Crystal record: Pb2HfTiO6 (P21/c)

This crystal was derived from Pb2ZrTiO6 (P21/c; itself made from PbZrO3 by substitution) by replacing Zr by Hf.

How was it computed?
PBEsol: plane-wave DFT (our DFT code), gave the structure
HSE06: hybrid DFT (VASP), at the PBEsol geometry

Computing times, on virtual CPUs of a shared Intel Xeon (Granite Rapids) server
Method | k-points | One run
PBEsol (our DFT code) | 3×4×4 | 2.4 min on 1 CPU
mBJ (VASP) | 3×4×4 | not given
HSE06 (VASP) | 2×2×2 | not given
One run is the wall time to compute the 20-atom cell from scratch, at fixed geometry with those k-points, plus any analysis of its bands, orbitals and charges, which differs between methods.

A machine-learned potential finds that this structure, once disturbed, distorts and gains at least 19 meV per atom. Spin-orbit coupling is left out of the properties listed below, though the crystal holds Pb.

What does the calculation predict?
Property | Method and value
Band gap (eV) | PBEsol gives 1.36, HSE06 gives 2.50
Formation energy (eV/atom) | PBEsol gives −2.457
Volume per atom (Å³) | PBEsol gives 12.87
Highest TO phonon at Γ (cm⁻¹) | PBEsol gives 807

In PBEsol the gap is direct; the valence edge is mainly O p and Pb s; the conduction edge is mainly Ti d.

What is known of its stability?
At 0 K, PBEsol finds it unstable, with imaginary vibration at the zone centre (down to 192i cm⁻¹).

Where are the atoms?
The crystal is monoclinic (P21/c). Its primitive cell in fractional coordinates:
a, b, c = 8.048, 5.663, 5.646 Å; α, β, γ = 90°, 89.77°, 90°
O 0.7408 0.033 0.0008
O 0.016 0.1925 0.3077
O 0.4849 0.2533 0.2466
O 0.016 0.3075 0.8077
O 0.4849 0.2467 0.7466
O 0.7408 0.467 0.5008
O 0.2592 0.533 0.4992
O 0.5151 0.7533 0.2534
O 0.984 0.6925 0.1923
O 0.5151 0.7467 0.7534
O 0.984 0.8075 0.6923
O 0.2592 0.967 0.9992
Ti 0.5 0 0
Ti 0.5 0.5 0.5
Hf 0 0 0
Hf 0 0.5 0.5
Pb 0.264 0.9965 0.501
Pb 0.264 0.5035 0.001
Pb 0.736 0.4965 0.999
Pb 0.736 0.0035 0.499